Relaxed structures: MgZn5O6

One point defect at a time was put into MgZn5O6: O vacancy (next to 6 Zn); Mg-on-Zn antisite (site 1 of 3); Mg-on-Zn antisite (site 3 of 3). The perfect cell has 36 atoms. Its lattice was held, and the atoms relaxed.

MgZn5O6 (C2/m), relaxed in PBEsol:
{"group": "C2/m", "cell": {"a": 13.109, "b": 3.015, "c": 6.017, "beta": 103.25}, "sites": [["Mg", "2d", 0, 0.5, 0.5], ["O", "4i", 0.0001, 0, 0.254], ["O", "4i", 0.1657, 0.5, 0.5829], ["O", "4i", 0.1668, 0.5, 0.0834], ["Zn", "2b", 0, 0.5, 0], ["Zn", "4i", 0.1664, 0, 0.8336], ["Zn", "4i", 0.1677, 0, 0.3335]]}

MgZn5O6 (C2/m), relaxed in r2SCAN:
{"group": "C2/m", "cell": {"a": 13.114, "b": 3.014, "c": 6.02, "beta": 103.26}, "sites": [["Mg", "2d", 0, 0.5, 0.5], ["O", "4i", 0.0001, 0, 0.2545], ["O", "4i", 0.1655, 0.5, 0.5826], ["O", "4i", 0.1667, 0.5, 0.0835], ["Zn", "2b", 0, 0.5, 0], ["Zn", "4i", 0.1664, 0, 0.8334], ["Zn", "4i", 0.1675, 0, 0.3336]]}

A neutral O vacancy (next to 6 Zn) in MgZn5O6 (C2/m), 36-atom cell, relaxed in HSE06:
35
Lattice="-1.3826 3.0171 5.8673 -5.1831 1.5085 -5.8669 -6.5657 -4.5256 0.0004" pbc="T T T"
O -5.529 1.51 -4.373
Zn -10.003 -2.974 -3.949
O -7.931 0 -3.419
Mg -12.437 -1.507 -2.925
Mg -5.864 -0.004 -2.934
O -10.38 -1.499 -2.439
O -3.814 0 -2.449
Zn -8.304 1.507 -1.967
Zn -8.305 -1.511 -1.947
O -6.212 -1.509 -1.493
O -6.216 1.508 -1.495
Zn -4.143 1.504 -0.988
Zn -4.163 -1.556 -0.934
Zn -10.729 0.053 -0.933
O -8.618 -3.017 -0.484
O -8.642 0.002 -0.488
Zn -6.5 -3.018 0.013
Zn -6.569 0.013 0.003
Zn -6.571 3.005 0.002
O -4.492 0 0.49
O -4.493 3.017 0.489
Zn -8.978 -1.519 0.976
Zn -2.411 0.01 0.976
Zn -9.048 1.51 0.967
O -6.916 -1.51 1.492
O -6.934 1.509 1.488
Zn -4.819 -1.556 1.917
Zn -4.834 1.513 1.968
O -9.319 0.001 2.447
O -2.745 1.509 2.45
Mg -7.256 0.002 2.926
O -5.198 -0.01 3.407
Zn -3.131 3.02 3.91
O -7.599 -1.507 4.375
O -3.462 1.506 5.377

A neutral O vacancy (next to 6 Zn) in MgZn5O6 (C2/m), 36-atom cell, relaxed in PBEsol:
35
Lattice="-1.3798 3.0148 5.857 -5.1749 1.5074 -5.8571 -6.5547 -4.5222 -0.0002" pbc="T T T"
O -5.513 1.511 -4.372
Zn -9.978 -2.958 -3.956
O -7.921 -0.001 -3.418
Mg -12.414 -1.505 -2.918
Mg -5.851 -0.005 -2.931
O -10.356 -1.495 -2.434
O -3.803 0 -2.442
Zn -8.296 1.505 -1.967
Zn -8.297 -1.509 -1.939
O -6.204 -1.509 -1.485
O -6.208 1.505 -1.491
Zn -4.133 1.502 -0.987
Zn -4.16 -1.57 -0.916
Zn -10.717 0.073 -0.911
O -8.598 -3.015 -0.482
O -8.632 0.003 -0.487
Zn -6.468 -3.016 0.017
Zn -6.559 0.017 0.003
Zn -6.562 2.999 0.001
O -4.482 -0.001 0.49
O -4.484 3.013 0.484
Zn -8.962 -1.522 0.97
Zn -2.404 0.012 0.971
Zn -9.057 1.509 0.958
O -6.899 -1.511 1.483
O -6.924 1.508 1.479
Zn -4.803 -1.567 1.903
Zn -4.823 1.513 1.966
O -9.309 0.001 2.437
O -2.743 1.508 2.444
Mg -7.245 0.003 2.917
O -5.185 -0.013 3.401
Zn -3.134 3.018 3.904
O -7.591 -1.505 4.372
O -3.462 1.502 5.369

A neutral O vacancy (next to 6 Zn) in MgZn5O6 (C2/m), 36-atom cell, relaxed in r2SCAN:
35
Lattice="-1.3807 3.0139 5.8598 -5.1763 1.507 -5.8595 -6.557 -4.5209 0.0003" pbc="T T T"
O -5.519 1.509 -4.369
Zn -9.984 -2.959 -3.956
O -7.921 -0.001 -3.416
Mg -12.419 -1.505 -2.92
Mg -5.854 -0.005 -2.931
O -10.364 -1.496 -2.435
O -3.807 0 -2.445
Zn -8.297 1.505 -1.967
Zn -8.296 -1.509 -1.941
O -6.204 -1.508 -1.489
O -6.209 1.505 -1.493
Zn -4.136 1.501 -0.988
Zn -4.16 -1.565 -0.922
Zn -10.718 0.065 -0.92
O -8.604 -3.014 -0.483
O -8.633 0.003 -0.487
Zn -6.473 -3.015 0.017
Zn -6.562 0.016 0.004
Zn -6.565 2.999 0.002
O -4.485 0 0.491
O -4.486 3.013 0.486
Zn -8.966 -1.52 0.973
Zn -2.406 0.012 0.973
Zn -9.054 1.508 0.962
O -6.905 -1.509 1.489
O -6.926 1.507 1.484
Zn -4.808 -1.566 1.906
Zn -4.827 1.513 1.967
O -9.308 0.001 2.442
O -2.741 1.508 2.447
Mg -7.247 0.003 2.919
O -5.191 -0.011 3.403
Zn -3.132 3.018 3.906
O -7.592 -1.505 4.371
O -3.461 1.503 5.372

A neutral Mg-on-Zn antisite (site 1 of 3) in MgZn5O6 (C2/m), 36-atom cell, relaxed in HSE06:
36
Lattice="-1.3826 3.0171 5.8673 -5.1831 1.5085 -5.8669 -6.5657 -4.5256 0.0004" pbc="T T T"
O -9.678 -1.523 -5.364
O -5.509 1.508 -4.365
Mg -10.009 -3.017 -3.912
O -7.928 0.003 -3.418
Mg -5.873 -0.001 -2.93
O -10.38 -1.524 -2.463
O -3.813 0.015 -2.464
Zn -8.302 -1.509 -1.958
Zn -8.302 1.509 -1.958
O -6.213 -1.51 -1.494
O -6.214 1.51 -1.488
Zn -4.151 -1.508 -0.979
Zn -10.715 -0.007 -0.989
Zn -4.151 1.514 -0.971
O -8.637 -3.018 -0.484
O -8.64 -0.001 -0.495
Zn -6.561 -3.018 0.001
Zn -6.566 0 0.002
Zn -6.565 3.017 0.003
O -4.492 0.001 0.489
O -4.494 3.031 0.502
Zn -8.981 -1.509 0.979
Zn -2.401 0 0.983
Zn -8.984 1.509 0.977
O -6.921 -1.506 1.494
O -6.923 1.507 1.494
Zn -4.829 -1.508 1.956
Zn -4.83 1.508 1.96
O -9.336 0 2.445
O -2.747 1.505 2.45
Mg -7.269 0 2.931
Mg -0.693 1.509 2.935
O -5.202 0 3.418
Zn -3.123 3.017 3.91
O -7.599 -1.509 4.371
O -3.458 1.51 5.378

A neutral Mg-on-Zn antisite (site 1 of 3) in MgZn5O6 (C2/m), 36-atom cell, relaxed in PBEsol:
36
Lattice="-1.3798 3.0148 5.857 -5.1749 1.5074 -5.8571 -6.5547 -4.5222 -0.0002" pbc="T T T"
O -9.659 -1.518 -5.361
O -5.501 1.507 -4.359
Mg -9.986 -3.015 -3.908
O -7.92 0.003 -3.414
Mg -5.867 -0.002 -2.923
O -10.36 -1.521 -2.458
O -3.805 0.013 -2.456
Zn -8.293 -1.508 -1.954
Zn -8.294 1.507 -1.954
O -6.207 -1.508 -1.487
O -6.208 1.509 -1.482
Zn -4.143 -1.506 -0.975
Zn -10.696 -0.008 -0.99
Zn -4.145 1.514 -0.964
O -8.623 -3.015 -0.484
O -8.627 -0.001 -0.494
Zn -6.55 -3.015 0
Zn -6.555 0 0.001
Zn -6.555 3.014 0.002
O -4.482 0.001 0.489
O -4.484 3.026 0.497
Zn -8.964 -1.508 0.974
Zn -2.395 0 0.98
Zn -8.968 1.508 0.971
O -6.907 -1.506 1.487
O -6.908 1.506 1.487
Zn -4.816 -1.505 1.949
Zn -4.818 1.505 1.956
O -9.318 0 2.439
O -2.747 1.505 2.444
Mg -7.257 0 2.926
Mg -0.694 1.509 2.932
O -5.19 0 3.413
Zn -3.123 3.015 3.905
O -7.589 -1.508 4.368
O -3.452 1.509 5.369

A neutral Mg-on-Zn antisite (site 1 of 3) in MgZn5O6 (C2/m), 36-atom cell, relaxed in r2SCAN:
36
Lattice="-1.3807 3.0139 5.8598 -5.1763 1.507 -5.8595 -6.557 -4.5209 0.0003" pbc="T T T"
O -9.664 -1.52 -5.359
O -5.502 1.506 -4.359
Mg -9.993 -3.014 -3.907
O -7.919 0.003 -3.414
Mg -5.867 -0.001 -2.925
O -10.366 -1.522 -2.46
O -3.808 0.014 -2.46
Zn -8.293 -1.507 -1.955
Zn -8.294 1.507 -1.955
O -6.206 -1.508 -1.491
O -6.207 1.508 -1.486
Zn -4.145 -1.506 -0.976
Zn -10.7 -0.007 -0.988
Zn -4.146 1.513 -0.967
O -8.626 -3.014 -0.484
O -8.629 -0.001 -0.494
Zn -6.553 -3.014 0.001
Zn -6.558 0.001 0.002
Zn -6.557 3.014 0.002
O -4.485 0.001 0.489
O -4.487 3.028 0.5
Zn -8.969 -1.507 0.976
Zn -2.398 0 0.981
Zn -8.972 1.507 0.974
O -6.911 -1.505 1.491
O -6.913 1.505 1.491
Zn -4.82 -1.505 1.952
Zn -4.822 1.505 1.957
O -9.323 0 2.442
O -2.744 1.503 2.446
Mg -7.26 0 2.927
Mg -0.693 1.508 2.932
O -5.195 0 3.414
Zn -3.121 3.014 3.906
O -7.59 -1.507 4.366
O -3.453 1.509 5.372

A neutral Mg-on-Zn antisite (site 3 of 3) in MgZn5O6 (C2/m), 36-atom cell, relaxed in HSE06:
36
Lattice="-1.3826 3.0171 5.8673 -5.1831 1.5085 -5.8669 -6.5657 -4.5256 0.0004" pbc="T T T"
O -9.677 -1.509 -5.376
O -5.538 1.508 -4.379
Zn -10.014 -3.023 -3.917
O -7.934 0.001 -3.417
Mg -5.876 -0.001 -2.935
O -10.387 -1.524 -2.433
O -3.822 0.016 -2.435
Zn -8.306 -1.509 -1.96
Zn -8.287 1.509 -1.953
O -6.219 -1.511 -1.494
O -6.188 1.508 -1.49
Zn -4.152 -1.51 -0.977
Zn -10.716 0.001 -0.98
Mg -4.145 1.509 -0.973
O -8.661 -3.017 -0.494
O -8.634 0.003 -0.49
Zn -6.579 -3.017 -0.005
Zn -6.561 0.001 0.001
Zn -6.564 3.016 -0.001
O -4.488 0.014 0.477
O -4.489 3.003 0.479
Zn -8.981 -1.507 0.979
Zn -2.419 -0.001 0.979
Zn -8.981 1.508 0.978
O -6.916 -1.51 1.493
O -6.917 1.51 1.498
Zn -4.83 -1.509 1.959
Zn -4.83 1.515 1.97
O -9.315 -0.001 2.445
O -2.748 1.509 2.454
Mg -7.255 -3.016 2.932
Mg -7.258 0 2.934
O -5.199 0 3.418
Zn -3.12 3.017 3.909
O -7.6 -1.506 4.373
O -3.453 1.505 5.378

A neutral Mg-on-Zn antisite (site 3 of 3) in MgZn5O6 (C2/m), 36-atom cell, relaxed in PBEsol:
36
Lattice="-1.3798 3.0148 5.857 -5.1749 1.5074 -5.8571 -6.5547 -4.5222 -0.0002" pbc="T T T"
O -9.661 -1.508 -5.369
O -5.527 1.507 -4.375
Zn -9.993 -3.022 -3.915
O -7.924 0 -3.414
Mg -5.868 -0.002 -2.932
O -10.366 -1.521 -2.431
O -3.813 0.013 -2.429
Zn -8.296 -1.506 -1.958
Zn -8.276 1.507 -1.949
O -6.211 -1.509 -1.489
O -6.181 1.507 -1.487
Zn -4.145 -1.51 -0.972
Zn -10.698 0.003 -0.978
Mg -4.136 1.507 -0.967
O -8.643 -3.014 -0.492
O -8.621 0.002 -0.489
Zn -6.57 -3.015 -0.006
Zn -6.55 0 0.001
Zn -6.554 3.014 -0.002
O -4.48 0.011 0.481
O -4.48 3.004 0.481
Zn -8.965 -1.504 0.975
Zn -2.415 -0.002 0.976
Zn -8.967 1.506 0.973
O -6.903 -1.507 1.486
O -6.903 1.508 1.489
Zn -4.817 -1.508 1.954
Zn -4.818 1.515 1.97
O -9.303 -0.001 2.44
O -2.747 1.508 2.447
Mg -7.244 -3.013 2.923
Mg -7.245 0 2.928
O -5.185 0.001 3.415
Zn -3.118 3.014 3.903
O -7.588 -1.506 4.367
O -3.449 1.505 5.368

A neutral Mg-on-Zn antisite (site 3 of 3) in MgZn5O6 (C2/m), 36-atom cell, relaxed in r2SCAN:
36
Lattice="-1.3807 3.0139 5.8598 -5.1763 1.507 -5.8595 -6.557 -4.5209 0.0003" pbc="T T T"
O -9.664 -1.508 -5.369
O -5.53 1.507 -4.374
Zn -9.998 -3.02 -3.914
O -7.924 0.001 -3.413
Mg -5.869 -0.001 -2.932
O -10.373 -1.522 -2.431
O -3.816 0.015 -2.431
Zn -8.297 -1.507 -1.958
Zn -8.278 1.507 -1.95
O -6.211 -1.51 -1.492
O -6.18 1.507 -1.489
Zn -4.146 -1.509 -0.974
Zn -10.701 0.002 -0.978
Mg -4.139 1.507 -0.971
O -8.649 -3.013 -0.493
O -8.623 0.003 -0.489
Zn -6.571 -3.014 -0.005
Zn -6.553 0.001 0.001
Zn -6.556 3.013 -0.001
O -4.482 0.013 0.478
O -4.482 3 0.479
Zn -8.969 -1.505 0.977
Zn -2.416 -0.001 0.977
Zn -8.97 1.506 0.975
O -6.906 -1.508 1.491
O -6.907 1.508 1.495
Zn -4.821 -1.507 1.956
Zn -4.822 1.514 1.968
O -9.304 -0.001 2.442
O -2.745 1.507 2.45
Mg -7.246 -3.013 2.927
Mg -7.248 0 2.93
O -5.191 0 3.415
Zn -3.117 3.014 3.905
O -7.59 -1.504 4.368
O -3.449 1.504 5.371
